Relaxed structures: CdHgSe2

In CdHgSe2, one Hg atom in 8 (site 1 of 2) was replaced by Al or Au. All runs used one cell of 32 atoms, in which the atoms and the lattice relaxed.

CdHgSe2 (P1), relaxed in r2SCAN:
32
Lattice="5.9084 -2.1804 7.4113 7.2237 6.5378 -0.0028 -8.542 2.1815 7.4176" pbc="T T T"
Cd 3.282 2.178 1.832
Se 5.891 6.537 2.323
Cd -0.669 2.179 3.691
Cd 6.556 4.358 3.689
Se 1.948 2.18 4.133
Se 9.173 4.358 4.13
Se 1.948 6.539 4.133
Hg 2.616 0.001 5.536
Hg -4.609 2.182 5.539
Hg 2.615 4.361 5.537
Se 5.251 0 6.003
Se -1.974 2.181 6.006
Se 5.25 4.359 6.003
Hg 5.904 -2.179 7.412
Hg -1.321 0.002 7.415
Hg 5.904 2.18 7.412
Hg -1.322 4.361 7.415
Se 1.317 -0.001 7.877
Se -5.908 2.18 7.881
Se 8.542 2.177 7.874
Se 1.317 4.358 7.878
Cd 1.965 2.179 9.247
Cd 9.19 4.357 9.244
Cd 1.964 6.538 9.247
Se 4.575 2.179 9.738
Se -2.65 4.359 9.741
Se 4.574 6.538 9.738
Cd -1.986 2.18 11.106
Cd 5.239 4.358 11.103
Se 0.632 2.18 11.547
Hg 1.299 4.361 12.951
Se 3.933 4.36 13.418

CdHgSe2 (P1), relaxed in PBEsol:
32
Lattice="5.863 -2.1624 7.3556 7.1651 6.4813 -0.0011 -8.4717 2.1634 7.3582" pbc="T T T"
Cd 3.255 2.159 1.822
Se 5.845 6.481 2.303
Cd -0.664 2.161 3.662
Cd 6.502 4.32 3.661
Se 1.933 2.161 4.104
Se 9.099 4.32 4.103
Se 1.932 6.483 4.104
Hg 2.597 0.001 5.495
Hg -4.571 2.164 5.496
Hg 2.596 4.323 5.495
Se 5.209 -0.001 5.958
Se -1.958 2.162 5.96
Se 5.208 4.321 5.958
Hg 5.861 -2.161 7.354
Hg -1.306 0.002 7.355
Hg 5.86 2.161 7.354
Hg -1.307 4.324 7.355
Se 1.309 -0.001 7.816
Se -5.859 2.161 7.818
Se 8.475 2.158 7.815
Se 1.308 4.321 7.816
Cd 1.951 2.16 9.179
Cd 9.117 4.319 9.178
Cd 1.95 6.482 9.179
Se 4.542 2.159 9.66
Se -2.625 4.322 9.661
Se 4.541 6.481 9.66
Cd -1.968 2.162 11.019
Cd 5.198 4.321 11.018
Se 0.629 2.162 11.461
Hg 1.291 4.323 12.852
Se 3.903 4.321 13.315

CdHgSe2 (P1), relaxed in r2SCAN+rVV10:
32
Lattice="5.8743 -2.1684 7.3665 7.1824 6.5008 -0.0034 -8.4941 2.1694 7.3739" pbc="T T T"
Cd 3.263 2.166 1.819
Se 5.857 6.5 2.31
Cd -0.665 2.167 3.67
Cd 6.518 4.333 3.667
Se 1.938 2.168 4.108
Se 9.121 4.334 4.104
Se 1.937 6.503 4.108
Hg 2.602 0.001 5.502
Hg -4.582 2.17 5.506
Hg 2.601 4.336 5.502
Se 5.22 0 5.968
Se -1.964 2.168 5.972
Se 5.22 4.334 5.968
Hg 5.869 -2.167 7.368
Hg -1.315 0.002 7.372
Hg 5.868 2.168 7.368
Hg -1.316 4.337 7.372
Se 1.309 -0.001 7.829
Se -5.875 2.167 7.832
Se 8.492 2.164 7.825
Se 1.308 4.333 7.829
Cd 1.953 2.166 9.19
Cd 9.136 4.332 9.186
Cd 1.952 6.501 9.19
Se 4.548 2.166 9.68
Se -2.636 4.335 9.684
Se 4.547 6.501 9.68
Cd -1.975 2.168 11.041
Cd 5.208 4.333 11.037
Se 0.628 2.168 11.478
Hg 1.291 4.337 12.873
Se 3.91 4.335 13.339

CdHgSe2 (P1), relaxed in HSE06:
32
Lattice="5.9135 -2.1787 7.422 7.228 6.5418 0.0013 -8.5399 2.1795 7.4206" pbc="T T T"
Cd 3.283 2.181 1.837
Se 5.901 6.542 2.322
Cd -0.663 2.18 3.695
Cd 6.564 4.361 3.696
Se 1.958 2.181 4.147
Se 9.185 4.362 4.148
Se 1.959 6.541 4.148
Hg 2.62 0 5.549
Hg -4.607 2.179 5.548
Hg 2.62 4.36 5.549
Se 5.253 0.002 6.014
Se -1.974 2.181 6.013
Se 5.254 4.362 6.014
Hg 5.907 2.182 7.418
Hg -1.32 4.361 7.417
Hg 13.134 4.363 7.419
Hg 5.908 6.542 7.418
Se 1.316 0.001 7.882
Se -5.911 2.18 7.881
Se 8.543 2.183 7.883
Se 1.316 4.362 7.882
Cd 1.97 2.181 9.259
Cd 9.197 4.362 9.26
Cd 1.971 6.542 9.259
Se 4.587 2.182 9.743
Se -2.64 4.361 9.742
Se 4.588 6.542 9.743
Cd -1.976 2.18 11.116
Cd 5.251 4.362 11.117
Se 0.645 2.181 11.569
Hg 1.307 4.361 12.97
Se 3.941 4.363 13.435

Al substituting for Hg (site 1 of 2) in CdHgSe2 (P1), 1 in 8, relaxed in r2SCAN:
32
Lattice="5.8903 -2.1752 7.4021 7.2167 6.5449 -0.0083 -8.5162 2.1582 7.4034" pbc="T T T"
Cd 3.194 2.128 1.824
Se 6.026 6.538 2.104
Cd 6.554 4.315 3.597
Cd -0.634 2.172 3.673
Se 9.155 4.374 4.091
Se 1.977 6.509 4.08
Se 1.964 2.101 4.161
Hg -4.616 2.184 5.398
Hg 2.64 4.325 5.493
Hg 2.602 -0.069 5.609
Se 5.277 4.333 5.932
Se -2.003 2.179 5.961
Se 5.3 -0.172 6.16
Hg 5.88 6.527 7.359
Hg 5.9 2.233 7.465
Hg -1.3 4.294 7.453
Se -6.114 2.155 7.776
Se 1.335 4.356 7.832
Se 1.306 0.02 7.918
Se 8.551 2.167 7.884
Cd 9.215 4.365 9.191
Cd 1.926 6.548 9.183
Cd 1.969 2.214 9.256
Se -2.712 4.266 9.733
Se 4.531 6.57 9.695
Se 4.569 2.216 9.789
Cd 5.236 4.439 11.108
Cd -1.982 2.13 11.159
Se 0.637 2.261 11.557
Hg 1.343 4.431 12.973
Se 4.023 4.531 13.534
Al -2.62 -0.016 14.792

Al substituting for Hg (site 1 of 2) in CdHgSe2 (P1), 1 in 8, relaxed in PBEsol:
32
Lattice="5.8411 -2.1558 7.35 7.1548 6.4873 -0.0066 -8.4416 2.1393 7.3486" pbc="T T T"
Cd 3.171 2.116 1.819
Se 5.965 6.481 2.108
Cd -0.631 2.156 3.648
Cd 6.494 4.278 3.58
Se 1.947 2.089 4.135
Se 9.077 4.336 4.07
Se 1.964 6.455 4.057
Hg -4.581 2.16 5.388
Hg 2.617 4.292 5.46
Hg 2.582 -0.063 5.564
Se -1.983 2.164 5.921
Se 5.231 4.296 5.898
Se 5.25 -0.151 6.099
Hg 5.832 6.475 7.306
Hg 5.852 2.2 7.402
Hg -1.292 4.273 7.39
Se -6.039 2.135 7.727
Se 8.477 2.15 7.828
Se 1.322 4.314 7.776
Se 1.294 0.019 7.856
Cd 9.135 4.33 9.13
Cd 1.912 6.481 9.126
Cd 1.954 2.19 9.191
Se 4.498 6.511 9.621
Se 4.536 2.196 9.708
Se -2.68 4.232 9.657
Cd 5.198 4.396 11.021
Cd -1.955 2.112 11.068
Se 0.641 2.231 11.476
Hg 1.326 4.385 12.877
Se 3.981 4.472 13.421
Al -2.597 -0.016 14.683

Al substituting for Hg (site 1 of 2) in CdHgSe2 (P1), 1 in 8, relaxed in r2SCAN+rVV10:
32
Lattice="5.856 -2.1618 7.3608 7.1761 6.5084 -0.0081 -8.4646 2.1422 7.3597" pbc="T T T"
Cd 3.173 2.116 1.811
Se 5.991 6.5 2.097
Cd 6.517 4.29 3.574
Cd -0.63 2.153 3.657
Se 1.954 2.083 4.139
Se 9.105 4.351 4.066
Se 1.967 6.469 4.055
Hg -4.595 2.171 5.366
Hg 2.625 4.297 5.458
Hg 2.592 -0.072 5.582
Se -1.996 2.163 5.928
Se 5.248 4.309 5.896
Se 5.269 -0.163 6.128
Hg 5.848 6.487 7.316
Hg 5.862 2.223 7.423
Hg -1.291 4.264 7.407
Se -6.07 2.14 7.726
Se 8.5 2.157 7.837
Se 1.331 4.332 7.784
Se 1.296 0.021 7.876
Cd 9.166 4.34 9.14
Cd 1.922 6.512 9.127
Cd 1.958 2.203 9.203
Se 4.51 6.535 9.64
Se 4.544 2.2 9.736
Se -2.697 4.238 9.674
Cd 5.206 4.412 11.042
Cd -1.968 2.121 11.099
Se 0.637 2.253 11.493
Hg 1.349 4.408 12.901
Se 4.006 4.495 13.457
Al -2.602 -0.019 14.707

Al substituting for Hg (site 1 of 2) in CdHgSe2 (P1), 1 in 8, relaxed in HSE06:
32
Lattice="5.9044 -2.1749 7.4044 7.2172 6.5488 0.0066 -8.5168 2.1763 7.3954" pbc="T T T"
Cd 3.206 2.135 1.831
Se 6.023 6.544 2.124
Cd 6.558 4.318 3.623
Cd -0.632 2.186 3.674
Se 9.165 4.376 4.121
Se 1.982 6.527 4.103
Se 1.971 2.117 4.171
Hg -4.611 2.191 5.412
Hg 2.642 4.336 5.504
Hg 2.6 -0.059 5.597
Se -2 2.196 5.971
Se 5.276 4.343 5.96
Se 5.3 -0.17 6.157
Hg -1.294 4.322 7.439
Hg 5.898 6.543 7.363
Hg 5.916 2.219 7.452
Se -6.118 2.173 7.778
Se 1.335 4.374 7.84
Se 1.318 0.029 7.911
Se 8.558 2.175 7.892
Cd 9.221 4.375 9.204
Cd 1.932 6.561 9.199
Cd 1.985 2.225 9.255
Se -2.695 4.294 9.726
Se 4.545 6.586 9.697
Se 4.591 2.228 9.778
Cd -1.967 2.146 11.143
Cd 5.255 4.45 11.11
Se 0.655 2.263 11.563
Hg 1.341 4.434 12.971
Se 4.02 4.553 13.537
Al -2.613 0.002 14.786

Au substituting for Hg (site 1 of 2) in CdHgSe2 (P1), 1 in 8, relaxed in r2SCAN:
32
Lattice="5.9151 -2.168 7.4164 7.216 6.5276 0.0178 -8.4823 2.1455 7.3605" pbc="T T T"
Cd 3.288 2.185 1.834
Se 5.93 6.511 2.27
Cd -0.658 2.14 3.64
Cd 6.558 4.369 3.684
Se 1.952 2.181 4.132
Se 1.973 6.527 4.12
Se 9.166 4.35 4.167
Hg 2.698 0.012 5.499
Hg 2.626 4.359 5.538
Hg -4.598 2.149 5.57
Se -1.95 2.154 5.967
Se 5.259 4.348 6.001
Se 5.281 -0.091 6.059
Hg -1.312 4.366 7.333
Hg -1.265 -0.007 7.394
Hg 5.905 2.132 7.358
Au -1.231 8.652 7.405
Se 1.36 -0.007 7.845
Se -5.921 2.162 7.86
Se 8.539 2.183 7.875
Se 1.326 4.341 7.865
Cd 1.999 2.162 9.225
Cd 9.238 4.35 9.237
Cd 1.996 6.524 9.224
Se 4.606 2.173 9.719
Se -2.591 4.324 9.696
Se 4.608 6.512 9.722
Cd -1.947 2.158 11.086
Cd 5.266 4.341 11.102
Se 0.671 2.14 11.525
Hg 1.399 4.305 12.908
Se 3.995 4.418 13.434

Au substituting for Hg (site 1 of 2) in CdHgSe2 (P1), 1 in 8, relaxed in PBEsol:
32
Lattice="5.8706 -2.1479 7.3648 7.1569 6.4677 0.0217 -8.4099 2.1271 7.3029" pbc="T T T"
Cd 3.261 2.155 1.821
Se 5.89 6.452 2.242
Cd -0.653 2.117 3.616
Cd 6.504 4.332 3.66
Se 1.937 2.158 4.103
Se 9.092 4.31 4.142
Se 1.957 6.467 4.096
Hg 2.668 0.01 5.466
Hg -4.551 2.131 5.524
Hg 2.61 4.316 5.495
Se -1.931 2.14 5.925
Se 5.237 -0.088 6.019
Se 5.219 4.306 5.96
Hg -1.255 -0.006 7.335
Au -8.385 2.12 7.31
Hg 5.869 2.118 7.318
Hg -1.286 4.327 7.289
Se 1.35 -0.009 7.791
Se -5.883 2.14 7.79
Se 8.478 2.161 7.822
Se 1.325 4.304 7.807
Cd 1.985 2.142 9.162
Cd 9.169 4.307 9.183
Cd 1.986 6.47 9.16
Se 4.572 2.15 9.65
Se -2.565 4.287 9.622
Se 4.576 6.454 9.652
Cd -1.927 2.14 11.005
Cd 5.226 4.3 11.026
Se 0.67 2.123 11.445
Hg 1.395 4.269 12.815
Se 3.971 4.384 13.343

Au substituting for Hg (site 1 of 2) in CdHgSe2 (P1), 1 in 8, relaxed in r2SCAN+rVV10:
32
Lattice="5.8837 -2.1549 7.3746 7.1765 6.4925 0.0199 -8.4299 2.1298 7.3124" pbc="T T T"
Cd 3.273 2.182 1.825
Se 5.896 6.473 2.259
Cd -0.654 2.127 3.614
Cd 6.522 4.346 3.666
Se 1.941 2.172 4.109
Se 9.115 4.326 4.15
Se 1.965 6.491 4.095
Hg 2.691 0.015 5.458
Hg -4.567 2.132 5.537
Hg 2.612 4.338 5.509
Se -1.935 2.138 5.93
Se 5.255 -0.097 6.029
Se 5.23 4.326 5.969
Hg 5.87 2.12 7.31
Hg -1.305 4.339 7.282
Hg -1.25 -0.008 7.352
Au -1.209 8.598 7.366
Se 1.36 -0.006 7.792
Se -5.877 2.15 7.816
Se 8.489 2.175 7.828
Se 1.317 4.316 7.819
Cd 1.992 2.149 9.168
Cd 9.188 4.327 9.181
Cd 1.99 6.484 9.17
Se -2.568 4.298 9.637
Se 4.584 2.161 9.661
Se 4.587 6.475 9.666
Cd -1.932 2.144 11.019
Cd 5.242 4.315 11.038
Se 0.673 2.122 11.457
Hg 1.398 4.273 12.828
Se 3.979 4.396 13.355

Au substituting for Hg (site 1 of 2) in CdHgSe2 (P1), 1 in 8, relaxed in HSE06:
32
Lattice="5.9145 -2.1662 7.4521 7.1955 6.5038 0.0282 -8.4718 2.1644 7.3943" pbc="T T T"
Cd 3.272 2.158 1.845
Se 5.928 6.5 2.297
Cd -0.663 2.14 3.682
Cd 6.541 4.358 3.714
Se 1.956 2.179 4.164
Se 9.157 4.331 4.199
Se 1.975 6.515 4.156
Hg 2.671 0.01 5.54
Hg -4.605 2.155 5.608
Hg 2.623 4.349 5.573
Se -1.956 2.17 6.014
Se 5.253 4.332 6.044
Se 5.267 -0.071 6.066
Hg -1.269 0.003 7.418
Hg 5.904 2.118 7.405
Hg -1.3 4.376 7.382
Se 1.356 -0.002 7.886
Se -5.938 2.171 7.885
Se 8.536 2.17 7.921
Se 1.331 4.341 7.905
Cd 2.001 2.163 9.279
Cd 9.234 4.334 9.299
Cd 1.99 6.528 9.275
Se -2.587 4.339 9.735
Se 4.614 2.165 9.763
Se 4.607 6.507 9.768
Cd -1.935 2.175 11.131
Cd 5.264 4.333 11.154
Se 0.685 2.151 11.593
Hg 1.384 4.316 12.983
Se 3.989 4.4 13.483
Au 4.617 6.488 14.862
